Relaxed structures: LuVO4

Films of LuVO4 with (001) faces were cut to different thicknesses. Each has the bulk's composition, and bare surfaces. The in-plane lattice was held at the bulk's, and all atoms relaxed.

The (001) surface of LuVO4 (I41/a), 5.5 Å film, relaxed in PBEsol (GPAW):
12
Lattice="4.9584 0 0 0 4.9584 0 0 0 17.53" pbc="T T F"
O 3.626 0.88 6.507
O 1.332 4.078 6.507
V 2.479 0 7.384
Lu 0 2.479 7.516
O 1.618 1.281 8.256
O 3.34 3.677 8.256
O 4.097 1.281 9.274
O 0.861 3.677 9.274
Lu 2.479 2.479 10.014
V 0 0 10.146
O 1.147 0.88 11.023
O 3.812 4.078 11.023

The (001) surface of LuVO4 (I41/a), 8.2 Å film, relaxed in PBEsol (GPAW):
18
Lattice="4.9584 0 0 0 4.9584 0 0 0 20.2684" pbc="T T F"
O 3.639 0.877 6.506
O 1.319 4.081 6.506
V 2.479 0 7.379
Lu 0 2.479 7.495
O 1.642 1.283 8.264
O 3.316 3.676 8.264
O 4.168 1.266 9.261
O 0.79 3.692 9.261
V 0 0 10.134
Lu 2.479 2.479 10.134
O 1.266 0.79 11.008
O 3.692 4.168 11.008
O 3.676 1.642 12.005
O 1.283 3.316 12.005
Lu 2.479 0 12.773
V 0 2.479 12.889
O 0.877 1.319 13.763
O 4.081 3.639 13.763

The (001) surface of LuVO4 (I41/a), 11.0 Å film, relaxed in PBEsol (GPAW):
24
Lattice="4.9584 0 0 0 4.9584 0 0 0 23.0067" pbc="T T F"
O 3.636 0.877 6.503
O 1.322 4.082 6.503
V 2.479 0 7.378
Lu 0 2.479 7.496
O 1.641 1.28 8.266
O 3.317 3.678 8.266
O 4.17 1.279 9.256
O 0.788 3.679 9.256
V 0 0 10.125
Lu 2.479 2.479 10.111
O 1.265 0.747 11.022
O 3.693 4.211 11.022
O 3.693 1.732 11.985
O 1.265 3.226 11.985
Lu 2.479 0 12.895
V 0 2.479 12.881
O 0.788 1.2 13.751
O 4.17 3.758 13.751
O 3.317 1.199 14.741
O 1.641 3.759 14.741
Lu 0 0 15.511
V 2.479 2.479 15.628
O 1.322 1.603 16.504
O 3.636 3.356 16.504
